Relaxed structures: Zr3Ge3N8

In Zr3Ge3N8, every Ge atom was replaced by Si or Sn. Each began in the structure of Zr3Ge3N8, and the atoms and the lattice relaxed within its symmetry.

Zr3Ge3N8 (R-3m), relaxed in PBE (GPAW):
{"group": "R-3m", "cell": {"a": 6.137, "c": 15.561}, "sites": [["Ge", "9e", 0, 0.5, 0], ["N", "6c", 0, 0, 0.2663], ["N", "18h", 0.0212, 0.5106, 0.2581], ["Zr", "3b", 0, 0, 0.5], ["Zr", "6c", 0, 0, 0.1248]]}

Zr3Si3N8 (R-3m), relaxed in PBE (GPAW):
{"group": "R-3m", "cell": {"a": 5.928, "c": 15.275}, "sites": [["N", "6c", 0, 0, 0.2678], ["N", "18h", 0.0265, 0.5132, 0.2638], ["Si", "9e", 0, 0.5, 0], ["Zr", "3b", 0, 0, 0.5], ["Zr", "6c", 0, 0, 0.1236]]}

Zr3Sn3N8 (R-3m), relaxed in PBE (GPAW):
{"group": "R-3m", "cell": {"a": 6.447, "c": 15.922}, "sites": [["N", "6c", 0, 0, 0.2607], ["N", "18h", 0.017, 0.5085, 0.2516], ["Sn", "9e", 0, 0.5, 0], ["Zr", "3b", 0, 0, 0.5], ["Zr", "6c", 0, 0, 0.1251]]}

Zr3Sn3N8 (R-3m), held on the lattice of Zr3Ge3N8, relaxed in PBE (GPAW):
{"group": "R-3m", "cell": {"a": 6.137, "c": 15.561}, "sites": [["N", "6c", 0, 0, 0.2608], ["N", "18h", 0.0163, 0.5081, 0.2524], ["Sn", "9e", 0, 0.5, 0], ["Zr", "3b", 0, 0, 0.5], ["Zr", "6c", 0, 0, 0.1276]]}
